Relaxed structures: Cu2ClBr

Biaxial strain was applied to Cu2ClBr in the (0001) plane. Positive strain is tensile. The atoms and the rest of the lattice relaxed, so that the only stress is the imposed one.

Cu2ClBr (P3m1), -0.8% biaxial strain in the (0001) plane, relaxed in PBE (GPAW):
{"group": "P3m1", "cell": {"a": 3.912, "c": 19.667}, "sites": [["Br", "1a", 0, 0, 0.6748], ["Br", "1b", "1/3", "2/3", 0.1665], ["Br", "1b", "1/3", "2/3", 0.4997], ["Cl", "1a", 0, 0, 0.3308], ["Cl", "1a", 0, 0, 0.9975], ["Cl", "1b", "1/3", "2/3", 0.8395], ["Cu", "1a", 0, 0, 0.1155], ["Cu", "1a", 0, 0, 0.4487], ["Cu", "1a", 0, 0, 0.8008], ["Cu", "1b", "1/3", "2/3", 0.2927], ["Cu", "1b", "1/3", "2/3", 0.6242], ["Cu", "1b", "1/3", "2/3", 0.9593]]}

Cu2ClBr (P3m1), +0.8% biaxial strain in the (0001) plane, relaxed in PBE (GPAW):
{"group": "P3m1", "cell": {"a": 3.975, "c": 19.376}, "sites": [["Br", "1a", 0, 0, 0.6733], ["Br", "1b", "1/3", "2/3", 0.1651], ["Br", "1b", "1/3", "2/3", 0.4983], ["Cl", "1a", 0, 0, 0.3295], ["Cl", "1a", 0, 0, 0.9962], ["Cl", "1b", "1/3", "2/3", 0.8381], ["Cu", "1a", 0, 0, 0.117], ["Cu", "1a", 0, 0, 0.4502], ["Cu", "1a", 0, 0, 0.802], ["Cu", "1b", "1/3", "2/3", 0.2941], ["Cu", "1b", "1/3", "2/3", 0.6256], ["Cu", "1b", "1/3", "2/3", 0.9606]]}

Cu2ClBr (P3m1), +1.6% biaxial strain in the (0001) plane, relaxed in PBE (GPAW):
{"group": "P3m1", "cell": {"a": 4.006, "c": 19.24}, "sites": [["Br", "1a", 0, 0, 0.6725], ["Br", "1b", "1/3", "2/3", 0.1644], ["Br", "1b", "1/3", "2/3", 0.4976], ["Cl", "1a", 0, 0, 0.3289], ["Cl", "1a", 0, 0, 0.9956], ["Cl", "1b", "1/3", "2/3", 0.8375], ["Cu", "1a", 0, 0, 0.1177], ["Cu", "1a", 0, 0, 0.451], ["Cu", "1a", 0, 0, 0.8026], ["Cu", "1b", "1/3", "2/3", 0.2947], ["Cu", "1b", "1/3", "2/3", 0.6264], ["Cu", "1b", "1/3", "2/3", 0.9612]]}

Cu2ClBr (P3m1), +1.6% biaxial strain in the (0001) plane, other dimensions held, relaxed in PBE (GPAW):
{"group": "P3m1", "cell": {"a": 4.006, "c": 19.518}, "sites": [["Br", "1a", 0, 0, 0.673], ["Br", "1b", "1/3", "2/3", 0.165], ["Br", "1b", "1/3", "2/3", 0.4982], ["Cl", "1a", 0, 0, 0.3298], ["Cl", "1a", 0, 0, 0.9965], ["Cl", "1b", "1/3", "2/3", 0.8381], ["Cu", "1a", 0, 0, 0.1173], ["Cu", "1a", 0, 0, 0.4505], ["Cu", "1a", 0, 0, 0.8017], ["Cu", "1b", "1/3", "2/3", 0.2939], ["Cu", "1b", "1/3", "2/3", 0.6257], ["Cu", "1b", "1/3", "2/3", 0.9604]]}
